Orthorhombic Ca2ThS4 from first principles

Ca2ThS4 was built from Ca2ThTe4 (Cmmm) by replacing Te by S.

Method
Our DFT code relaxed the cell in r2SCAN, with our DFT code's soft PAW datasets, plane waves to 500 eV, Gaussian smearing of 0.02 eV. That geometry also served for the hybrid HSE06 (VASP). A copy was also relaxed with PBEsol (our DFT code).

Computing times, on virtual CPUs of a shared AMD EPYC server
Method | k-points | One run
r2SCAN (our DFT code) | 4×4×6 | 45 s on 1 CPU
PBEsol (our DFT code) | 4×4×6 | 27 s on 1 CPU
r2SCAN+D3(BJ)-ATM (our DFT code) | 4×4×6 | 24 s on 1 CPU
HLE17 (VASP) | 4×4×6 | not given
M05 (VASP) | 2×2×3 | not given
HSE06 (VASP) | 2×2×3 | not given
One run is the wall time to compute the 7-atom cell from scratch, at fixed geometry with those k-points, plus any analysis of its bands, orbitals and charges, which differs between methods.

Spin-orbit coupling is left out of the properties listed below, though the crystal holds Th. The formation energy's elemental references include the S8 molecule.

Structure
The crystal is orthorhombic (Cmmm). Its primitive cell in extended XYZ format, in Å:
7
Lattice="4.0145 -5.7945 0 4.0145 5.7945 0 0 0 4.1402" pbc="T T T"
Ca 2.007 2.897 0
Ca 2.007 -2.897 0
S 2.155 0 0
S 5.874 0 0
S 4.014 -2.782 2.07
S 4.014 2.782 2.07
Th 4.014 0 2.07

Properties
Band gap (eV): r2SCAN gives 2.79, HSE06 gives 3.34, PBEsol gives 2.23
Formation energy (eV/atom): r2SCAN gives −2.338, PBEsol gives −2.053
Volume per atom (Å³): r2SCAN gives 27.52, PBEsol gives 26.56
Mean static permittivity: r2SCAN gives 11.1, PBEsol gives 11.9
Bulk modulus (GPa): PBEsol gives 40
Harmonic-mean electron mass (m_e): r2SCAN gives 0.648, PBEsol gives 0.612

In r2SCAN the gap is indirect; the valence edge is mainly S p; the conduction edge is mainly Th d and Ca d. HLE17 in the program VASP disagrees on the harmonic-mean electron mass, giving 2.478 m_e. M05 typically makes a semiconductor's gap 0.8 eV too wide. The hybrid M05 in the program VASP disagrees on the band gap, giving 4.52 eV.

Stability
At 0 K, r2SCAN finds no imaginary vibration at the zone centre.